Relaxed structures: Au2CuSn3

Films of Au2CuSn3 with (10-10) faces were cut to different thicknesses. Each has the bulk's composition, and bare surfaces. The in-plane lattice was held at the bulk's, and all atoms relaxed.

The (10-10) surface of Au2CuSn3 (P-3m1), 3.7 Å film, relaxed in PBEsol:
12
Lattice="4.2677 0 0 0 16.0417 0 0 0 15.464" pbc="T T F"
Sn 0 1.349 6.625
Sn 0 6.643 6.77
Sn 0 11.846 6.97
Au 2.134 0 7.732
Au 2.134 2.761 7.702
Cu 2.134 5.396 7.661
Au 2.134 8.021 7.732
Cu 2.134 10.646 7.803
Au 2.134 13.28 7.762
Sn 0 4.195 8.494
Sn 0 9.398 8.694
Sn 0 14.692 8.839

The (10-10) surface of Au2CuSn3 (P-3m1), 7.4 Å film, relaxed in PBEsol:
24
Lattice="4.2677 0 0 0 16.0417 0 0 0 19.16" pbc="T T F"
Sn 0 1.443 6.598
Sn 0 11.84 6.782
Sn 0 6.578 6.858
Au 2.134 0.022 7.736
Au 2.134 2.81 7.768
Au 2.134 8.023 7.829
Cu 2.134 10.661 7.826
Au 2.134 13.264 7.768
Cu 2.134 5.406 7.885
Sn 0 9.449 8.814
Sn 0 14.698 8.845
Sn 0 4.139 8.863
Sn 2.134 1.343 10.315
Sn 2.134 6.592 10.346
Sn 2.134 11.902 10.297
Cu 0 5.381 11.334
Au 0 8.019 11.331
Cu 0 10.636 11.275
Au 0 2.778 11.392
Au 0 13.232 11.392
Au 0 16.019 11.424
Sn 2.134 9.464 12.302
Sn 2.134 4.201 12.378
Sn 2.134 14.598 12.562

The (10-10) surface of Au2CuSn3 (P-3m1), 11.1 Å film, relaxed in PBEsol:
36
Lattice="4.2677 0 0 0 16.0417 0 0 0 22.856" pbc="T T F"
Sn 0 1.414 6.655
Sn 0 11.774 6.705
Sn 0 6.591 6.77
Au 2.134 2.815 7.807
Au 2.134 8.021 7.84
Cu 2.134 10.625 7.829
Au 2.134 13.222 7.773
Au 2.134 16.029 7.798
Cu 2.134 5.403 7.868
Sn 0 4.2 8.927
Sn 0 9.437 8.9
Sn 0 14.626 8.88
Sn 2.134 11.821 10.237
Sn 2.134 1.406 10.263
Sn 2.134 6.596 10.281
Au 0 0 11.428
Cu 0 5.417 11.445
Au 0 8.021 11.428
Cu 0 10.625 11.411
Au 0 13.214 11.403
Au 0 2.828 11.453
Sn 2.134 4.221 12.619
Sn 2.134 9.446 12.575
Sn 2.134 14.635 12.593
Sn 0 11.842 13.929
Sn 0 1.416 13.976
Sn 0 6.604 13.956
Cu 2.134 5.416 15.027
Au 2.134 8.021 15.016
Cu 2.134 10.639 14.988
Au 2.134 13.227 15.049
Au 2.134 0.013 15.058
Au 2.134 2.819 15.083
Sn 0 9.451 16.086
Sn 0 4.267 16.151
Sn 0 14.627 16.201
